Orthorhombic HfTiZr2Nb2N6 from first principles

This crystal was modelled from HfZrNbN3 (I4mm; itself made from ZrN by substitution) by replacing 50% of the Hf by Ti in an ordered pattern.

We optimised the atoms and lattice with plane-wave PBEsol in GPAW, keeping the symmetry. For comparison we relaxed it with the machine-learned potential PET-MAD-S 1.6.

Computing times, on virtual CPUs of a shared server
Method | k-points | One run
PBEsol (GPAW) | 7×7×7 | 7.6 min on 8 CPUs
rSCAN (VASP) | 7×7×7 | not given
PET-MAD-S 1.6 | n/a | under 1 s on 1 CPU
One run is the wall time to compute the 12-atom cell from scratch, at fixed geometry with those k-points, plus any analysis of its bands, orbitals and charges, which differs between methods.

A machine-learned potential finds that this structure, once disturbed, distorts and gains at least 6 meV per atom. The density of states is a broadened average over interpolated bands, and can be 20% or more from the value at the Fermi level itself.

Method | Formation energy (eV/atom) | Volume per atom (Å³) | Density of states within 0.4 eV of E_F (states/eV per atom)
PBEsol | −1.671 | 10.90 | 0.41
PET-MAD-S 1.6 | −1.678 | 11.25 | n/a

It has no band gap in PBEsol.

At 0 K, PET-MAD-S 1.6 finds it unstable, with imaginary vibration at the zone centre (down to 162i cm⁻¹).

The crystal is orthorhombic (Amm2). Its primitive cell in POSCAR format:
HfTiZr2Nb2N6
1.0
3.1354 3.1354 0
3.1357 -3.1357 0
-1.5677 -1.5677 -6.6549
N Zr Nb Ti Hf
6 2 2 1 1
Direct
0.0021 0 0.0043
0.5032 0.5 0.0064
0.6674 0 0.3348
0.1658 0.5 0.3316
0.83 0.5 0.66
0.3314 0 0.6629
0.4969 0 0.9938
0.9976 0.5 0.9951
0.8334 0 0.6667
0.3301 0.5 0.6602
0.6727 0.5 0.3454
0.1694 0 0.3388